Relaxed structures: SO3

The amount of Sb in SO3 was varied, by putting it in place of one S atom in cells of 32 and 16 atoms. In each cell the atoms and the lattice relaxed.

SO3 (P21/c), relaxed in r2SCAN+D3(BJ)-ATM (our DFT code):
{"group": "P2_1/c", "cell": {"a": 6.122, "b": 4.053, "c": 8.996, "beta": 109.91}, "sites": [["O", "4e", 0.0033, 0.7259, 0.1667], ["O", "4e", 0.2833, 0.6936, 0.9381], ["O", "4e", 0.295, 0.1432, 0.2066], ["S", "4e", 0.1787, 0.5248, 0.7945]]}

Sb substituting for S in SO3 (P21/c), 12.5% Sb, spin-polarized, relaxed in r2SCAN+D3(BJ) (our DFT code):
32
Lattice="5.8472 3.9431 0.0621 6.0907 -4.3016 0.0077 -2.9788 0.0295 -8.5872" pbc="T T T"
O 1.044 1.199 -8.071
O 6.893 0.924 -7.947
O 2.429 -1.264 -7.171
O 2.42 2.911 -7.125
O 4.081 0.44 -6.891
O 4.224 -3.555 -6.768
S 1.255 -2.325 -6.794
S 1.212 1.852 -6.837
O 6.314 -1.804 -6.066
S 3.11 -0.221 -6.114
S 9.109 -0.362 -6.008
O 6.131 2.266 -5.949
O 1.897 0.804 -5.778
O 7.828 0.61 -5.691
O 3.337 -0.89 -4.896
O 3.208 3.24 -4.809
O 5.646 -3.519 -3.718
O 5.538 0.585 -3.623
O 1.154 -0.791 -2.892
O 6.988 -1.14 -2.812
O 8.928 0.933 -2.662
S -0.105 0.044 -2.568
O 2.648 1.541 -2.524
S 5.736 -0.142 -2.43
S 7.735 -2.133 -1.751
O 4.696 -0.931 -1.839
O 4.823 3.254 -1.722
Sb 7.906 2.011 -1.458
O 6.565 -3.165 -1.425
O 6.363 0.71 -1.313
O 7.959 -1.428 -0.548
O 2.12 -0.975 -0.016

Sb substituting for S in SO3 (P21/c), 12.5% Sb, spin-polarized, relaxed in rVV10 (our DFT code):
32
Lattice="5.8337 4.0458 0.0742 6.037 -4.3546 -0.0002 -2.966 -0.005 -8.5752" pbc="T T T"
O 1.008 1.175 -8.073
O 6.844 0.969 -7.972
O 2.438 -1.321 -7.181
O 2.419 2.926 -7.144
O 4.108 0.419 -6.863
O 4.213 -3.674 -6.772
S 1.22 -2.384 -6.803
S 1.181 1.849 -6.829
O 6.22 -1.846 -6.051
S 3.125 -0.256 -6.079
S 9.068 -0.387 -5.991
O 6.067 2.327 -5.944
O 7.756 0.612 -5.657
O 1.878 0.781 -5.725
O 3.353 -0.947 -4.85
O 3.214 3.248 -4.773
O 5.537 -3.558 -3.735
O 5.445 0.676 -3.602
O 1.172 -0.753 -2.95
O 6.891 -1.122 -2.816
O 8.975 0.938 -2.705
S -0.114 0.038 -2.567
O 2.647 1.605 -2.512
S 5.678 -0.025 -2.376
S 7.663 -2.119 -1.734
O 4.614 -0.797 -1.736
O 4.8 3.312 -1.711
Sb 2.228 -1.951 -1.613
O 6.475 -3.195 -1.397
O 6.371 0.823 -1.288
O 7.881 -1.422 -0.502
O 2.098 -0.963 -0.069

Sb substituting for S in SO3 (P21/c), 12.5% Sb, spin-polarized, relaxed in r2SCAN+D3(BJ)-ATM (our DFT code):
32
Lattice="5.8649 3.9446 0.0626 6.1171 -4.315 0.0124 -2.993 0.037 -8.6394" pbc="T T T"
O 1.047 1.208 -8.114
O 6.917 0.922 -7.985
O 2.432 -1.264 -7.209
O 2.421 2.92 -7.162
O 4.082 0.442 -6.934
S 1.214 1.858 -6.878
O 4.233 -3.561 -6.804
S 1.26 -2.329 -6.832
S 3.113 -0.217 -6.155
O 6.34 -1.815 -6.101
S 9.135 -0.364 -6.041
O 6.152 2.261 -5.986
O 1.899 0.808 -5.82
O 7.854 0.609 -5.727
O 3.341 -0.882 -4.935
O 3.206 3.256 -4.845
O 5.681 -3.538 -3.731
O 5.565 0.575 -3.632
O 1.16 -0.794 -2.899
O 7.015 -1.149 -2.82
O 8.963 0.941 -2.666
S -0.1 0.043 -2.582
O 2.65 1.547 -2.539
S 5.761 -0.151 -2.439
S 7.762 -2.143 -1.76
O 4.722 -0.939 -1.848
O 4.843 3.256 -1.736
Sb 7.925 2.009 -1.462
O 6.594 -3.178 -1.435
O 6.388 0.703 -1.321
O 7.986 -1.44 -0.555
O 2.129 -0.984 -0.016

Sb substituting for S in SO3 (P21/c), 12.5% Sb, spin-polarized, relaxed in HSE06+D3 (VASP):
32
Lattice="5.9465 3.9461 0.0754 6.2456 -4.3823 0.0855 -3.104 0.1149 -8.823" pbc="T T T"
O 1.045 1.315 -8.238
O 7.005 0.972 -8.04
O 2.394 -1.22 -7.262
O 2.366 3.009 -7.243
O 4.042 0.465 -7.069
S 1.195 1.928 -6.999
O 4.217 -3.557 -6.881
S 1.256 -2.301 -6.908
S 3.081 -0.152 -6.272
O 6.44 -1.858 -6.152
S 9.205 -0.324 -6.096
O 6.226 2.255 -6.052
O 1.889 0.883 -5.982
O 7.948 0.652 -5.819
O 3.313 -0.76 -5.042
O 9.392 -0.977 -4.881
O 5.851 -3.675 -3.722
O 5.717 0.496 -3.624
O 1.163 -0.827 -2.885
O 7.116 -1.221 -2.784
S -0.087 0.025 -2.629
O 9.132 1.007 -2.631
O 2.625 1.579 -2.622
S 5.892 -0.216 -2.437
S 7.873 -2.208 -1.765
O 4.853 -0.963 -1.844
O 4.929 3.274 -1.776
O 6.73 -3.255 -1.458
Sb 7.984 1.997 -1.432
O 6.524 0.644 -1.338
O 8.094 -1.536 -0.562
O 2.191 -1.027 0.014

Sb substituting for S in SO3 (P21/c), 25% Sb, spin-polarized, relaxed in r2SCAN+D3(BJ) (our DFT code) (doubtful):
16
Lattice="0.2545 -4.1176 -0.0917 -5.8864 0.3836 -0.166 2.7704 -0.3837 -8.66" pbc="T T T"
O 0.934 -3.07 -8.152
O -1.827 -3.24 -7.275
O 2.271 -1.3 -7.294
S 1.134 -2.397 -6.927
S -2.721 -3.986 -6.486
O 0.168 -1.785 -6.111
O 1.908 -3.419 -5.918
O -2.672 -0.553 -5.203
O -0.214 -3.464 -3.81
O -4.795 -0.57 -3.047
O -2.783 -2.774 -2.921
S -0.192 -0.122 -2.567
O -1.214 -0.981 -2.012
Sb -3.807 -1.709 -1.704
O 0.516 -3.346 -1.458
O -3.709 -0.61 -0.292

Sb substituting for S in SO3 (P21/c), 25% Sb, spin-polarized, relaxed in rVV10 (our DFT code):
16
Lattice="0.2157 -4.1746 -0.0945 -5.9558 0.3286 -0.1453 2.8289 -0.3668 -8.5803" pbc="T T T"
O 0.963 -3.132 -8.123
O 2.355 -1.353 -7.249
O -1.808 -3.391 -7.128
S 1.163 -2.447 -6.881
S -2.744 -4.144 -6.36
O 0.182 -1.809 -6.068
O 1.918 -3.501 -5.821
O -2.692 -0.687 -5.061
O -0.356 -3.437 -3.787
O -4.911 -0.566 -3.084
O -2.852 -2.886 -2.939
S -0.014 -4.213 -2.621
O -1.243 -0.922 -1.929
Sb -3.801 -1.731 -1.761
O 0.492 -3.317 -1.434
O -3.77 -0.67 -0.264

Sb substituting for S in SO3 (P21/c), 25% Sb, spin-polarized, relaxed in r2SCAN+D3(BJ)-ATM (our DFT code):
16
Lattice="0.2609 -4.1265 -0.0907 -5.8968 0.3931 -0.175 2.7643 -0.3856 -8.7204" pbc="T T T"
O 0.931 -3.076 -8.2
O -1.842 -3.239 -7.339
O 2.264 -1.305 -7.34
S 1.13 -2.406 -6.974
S -2.731 -3.984 -6.544
O 0.162 -1.798 -6.156
O 1.907 -3.428 -5.965
O -2.684 -0.537 -5.26
O -0.206 -3.476 -3.824
O -4.804 -0.562 -3.067
O -2.785 -2.763 -2.94
S -0.192 -0.123 -2.581
O -1.215 -0.981 -2.025
Sb -3.817 -1.702 -1.724
O 0.521 -3.356 -1.471
O -3.716 -0.61 -0.304

Sb substituting for S in SO3 (P21/c), 25% Sb, spin-polarized, relaxed in HSE06+D3 (VASP):
16
Lattice="0.2847 -4.1962 -0.0525 -5.9616 0.432 -0.2154 2.747 -0.3249 -8.9007" pbc="T T T"
O 0.953 -3.034 -8.305
O -1.922 -3.252 -7.485
O 2.232 -1.273 -7.402
S 1.135 -2.398 -7.077
S -2.809 -3.951 -6.673
O 0.158 -1.837 -6.263
O 1.918 -3.418 -6.103
O -2.79 -0.375 -5.412
O -0.139 -3.57 -3.85
O -4.894 -0.559 -3.134
O -2.803 -2.661 -3.022
S -0.189 -0.134 -2.646
O -1.224 -0.941 -2.092
Sb -3.923 -1.674 -1.8
O 0.567 -3.431 -1.518
O -3.749 -0.635 -0.35
